Relaxed structures: Sn3Si2

One point defect at a time was put into Sn3Si2: Si vacancy (site 1 of 2); Sn-on-Si antisite (site 1 of 2); Si vacancy (site 2 of 2). The perfect cell has 30 atoms. Its lattice was held, and the atoms relaxed.

Sn3Si2 (Imma), relaxed in r2SCAN+rVV10:
{"group": "Imma", "cell": {"a": 4.254, "b": 4.316, "c": 30.749}, "sites": [["Si", "4e", 0, 0.25, 0.6332], ["Si", "4e", 0, 0.25, 0.8265], ["Sn", "4e", 0, 0.25, 0.0279], ["Sn", "4e", 0, 0.25, 0.2212], ["Sn", "4e", 0, 0.25, 0.4147]]}

A neutral Sn-on-Si antisite (site 1 of 2) in Sn3Si2 (Imma), 30-atom cell, relaxed in r2SCAN:
30
Lattice="4.3304 4.2737 0 4.3304 -8.5475 0 -2.1652 -2.1369 -15.4298" pbc="T T T"
Sn 4.348 -7.465 -14.524
Sn -0.017 -3.219 -14.524
Sn 4.33 -3.205 -14.485
Si 2.178 -7.484 -13.051
Si 2.152 -3.2 -13.051
Si 2.165 1.068 -13.052
Si 6.503 -5.351 -11.827
Si 2.165 -5.342 -11.82
Si 2.157 -1.059 -11.827
Sn 4.34 -5.352 -10.361
Sn 0 -1.068 -10.367
Sn 4.321 -1.058 -10.361
Sn 4.306 -7.496 -8.602
Sn 0.024 -3.188 -8.602
Sn 4.33 -3.205 -8.622
Sn 2.19 -3.244 -6.88
Sn 6.471 -3.167 -6.88
Sn 2.165 1.068 -6.929
Sn 6.345 -5.343 -5.191
Sn 2.316 -1.068 -5.191
Sn 2.165 -5.342 -5.061
Si 4.307 -5.296 -3.588
Sn 0 -1.068 -3.635
Si 4.354 -1.115 -3.588
Si 4.329 -7.329 -2.276
Si 4.33 -3.205 -2.349
Si 4.331 0.919 -2.276
Sn 2.182 -3.236 -0.848
Sn 6.479 -3.175 -0.848
Sn 2.165 1.068 -0.831

A neutral Sn-on-Si antisite (site 1 of 2) in Sn3Si2 (Imma), 30-atom cell, relaxed in PBEsol:
30
Lattice="4.3213 4.2537 0 4.3213 -8.5074 0 -2.1606 -2.1269 -15.3537" pbc="T T T"
Sn 4.338 -7.429 -14.445
Sn -0.017 -3.206 -14.445
Sn 4.321 -3.19 -14.401
Si 2.176 -7.449 -12.983
Si 2.146 -3.185 -12.983
Si 2.161 1.063 -12.986
Si 2.161 -5.317 -11.77
Si 6.49 -5.327 -11.779
Si 2.152 -1.054 -11.779
Sn 4.331 -5.328 -10.325
Sn 0 -1.063 -10.331
Sn 4.311 -1.052 -10.325
Sn 4.293 -7.461 -8.564
Sn 0.028 -3.173 -8.564
Sn 4.321 -3.19 -8.585
Sn 2.161 1.063 -6.902
Sn 2.187 -3.234 -6.846
Sn 6.455 -3.147 -6.846
Sn 6.33 -5.319 -5.161
Sn 2.313 -1.061 -5.161
Sn 2.161 -5.317 -5.02
Si 4.3 -5.271 -3.563
Sn 0 -1.063 -3.613
Si 4.342 -1.11 -3.563
Si 4.32 -7.296 -2.26
Si 4.321 -3.19 -2.332
Si 4.322 0.915 -2.26
Sn 2.178 -3.223 -0.844
Sn 6.465 -3.158 -0.844
Sn 2.161 1.063 -0.826

A neutral Sn-on-Si antisite (site 1 of 2) in Sn3Si2 (Imma), 30-atom cell, relaxed in r2SCAN+rVV10:
30
Lattice="4.316 4.2544 0 4.316 -8.5088 0 -2.158 -2.1272 -15.3746" pbc="T T T"
Sn 4.333 -7.431 -14.47
Sn -0.017 -3.205 -14.47
Sn 4.316 -3.191 -14.431
Si 2.171 -7.45 -13.004
Si 2.145 -3.186 -13.004
Si 2.158 1.064 -13.005
Si 2.158 -5.318 -11.777
Si 6.482 -5.327 -11.786
Si 2.15 -1.054 -11.786
Sn 4.326 -5.329 -10.324
Sn 0 -1.064 -10.332
Sn 4.306 -1.053 -10.324
Sn 4.29 -7.463 -8.571
Sn 0.026 -3.173 -8.571
Sn 4.316 -3.191 -8.59
Sn 2.183 -3.231 -6.855
Sn 6.449 -3.15 -6.855
Sn 2.158 1.064 -6.908
Sn 6.323 -5.32 -5.173
Sn 2.309 -1.062 -5.173
Sn 2.158 -5.318 -5.039
Si 4.293 -5.272 -3.575
Sn 0 -1.064 -3.625
Si 4.339 -1.109 -3.575
Si 4.315 -7.298 -2.267
Si 4.316 -3.191 -2.34
Si 4.317 0.916 -2.267
Sn 2.175 -3.221 -0.846
Sn 6.457 -3.161 -0.846
Sn 2.158 1.064 -0.829

A neutral Si vacancy (site 2 of 2) in Sn3Si2 (Imma), 30-atom cell, relaxed in r2SCAN:
29
Lattice="4.3304 4.2737 0 4.3304 -8.5475 0 -2.1652 -2.1369 -15.4298" pbc="T T T"
Sn 0 -3.205 -14.742
Sn 4.367 -7.599 -14.6
Sn 4.293 -3.085 -14.6
Si 2.165 -7.479 -13.135
Si 2.131 -3.223 -13.129
Si 2.2 1.087 -13.129
Si 2.172 -5.355 -11.858
Si 6.488 -5.329 -11.858
Si 2.165 -1.068 -11.867
Sn 4.331 -1.087 -10.359
Sn -0.001 -1.05 -10.359
Sn 4.33 -5.342 -10.347
Sn 0 -3.205 -8.558
Sn 4.363 -7.474 -8.528
Sn 4.298 -3.21 -8.528
Sn 2.138 -3.169 -6.755
Sn 6.496 -3.205 -6.827
Sn 2.193 1.032 -6.755
Sn 2.095 -5.353 -4.99
Sn 6.566 -5.331 -4.99
Sn 2.165 -1.068 -4.838
Si 4.33 -5.342 -3.613
Si 4.363 -1.153 -3.344
Si -0.033 -0.984 -3.344
Si 4.374 -7.386 -2.327
Si 4.286 -3.299 -2.327
Sn 1.786 -3.249 -1.265
Sn 2.544 1.112 -1.265
Sn 6.496 -3.205 -0.848

A neutral Si vacancy (site 2 of 2) in Sn3Si2 (Imma), 30-atom cell, relaxed in PBEsol:
29
Lattice="4.3213 4.2537 0 4.3213 -8.5074 0 -2.1606 -2.1269 -15.3537" pbc="T T T"
Sn 0 -3.19 -14.696
Sn 4.36 -7.619 -14.547
Sn 4.282 -3.015 -14.547
Si 2.161 -7.444 -13.09
Si 2.124 -3.201 -13.079
Si 2.197 1.075 -13.079
Si 2.174 -5.329 -11.82
Si 6.468 -5.305 -11.82
Si 2.161 -1.063 -11.821
Sn 4.321 -5.317 -10.307
Sn 4.328 -1.085 -10.325
Sn -0.006 -1.041 -10.325
Sn 4.351 -7.439 -8.479
Sn 0 -3.19 -8.514
Sn 4.292 -3.195 -8.479
Sn 6.482 -3.19 -6.771
Sn 2.134 -3.141 -6.708
Sn 2.187 1.014 -6.708
Sn 2.072 -5.32 -4.933
Sn 6.571 -5.314 -4.933
Sn 2.161 -1.063 -4.765
Si 4.321 -5.317 -3.579
Si 4.355 -1.083 -3.248
Si -0.034 -1.044 -3.248
Si 4.373 -7.364 -2.297
Si 4.27 -3.27 -2.297
Sn 1.703 -3.222 -1.355
Sn 2.618 1.095 -1.355
Sn 6.482 -3.19 -0.826

A neutral Si vacancy (site 2 of 2) in Sn3Si2 (Imma), 30-atom cell, relaxed in r2SCAN+rVV10:
29
Lattice="4.316 4.2544 0 4.316 -8.5088 0 -2.158 -2.1272 -15.3746" pbc="T T T"
Sn 0 -3.191 -14.705
Sn 4.355 -7.581 -14.556
Sn 4.277 -3.055 -14.556
Si 2.158 -7.445 -13.097
Si 2.121 -3.207 -13.087
Si 2.195 1.08 -13.087
Si 2.167 -5.331 -11.821
Si 6.465 -5.305 -11.821
Si 2.158 -1.064 -11.825
Sn 4.316 -5.318 -10.311
Sn 4.319 -1.084 -10.323
Sn -0.003 -1.043 -10.323
Sn 4.347 -7.439 -8.492
Sn 0 -3.191 -8.525
Sn 4.285 -3.197 -8.492
Sn 6.474 -3.191 -6.793
Sn 2.132 -3.149 -6.727
Sn 2.184 1.021 -6.727
Sn 2.079 -5.324 -4.965
Sn 6.553 -5.313 -4.965
Sn 2.158 -1.064 -4.807
Si 4.316 -5.318 -3.601
Si 4.348 -1.116 -3.303
Si -0.032 -1.012 -3.303
Si 4.363 -7.359 -2.314
Si 4.269 -3.277 -2.314
Sn 1.751 -3.232 -1.293
Sn 2.565 1.105 -1.293
Sn 6.474 -3.191 -0.839
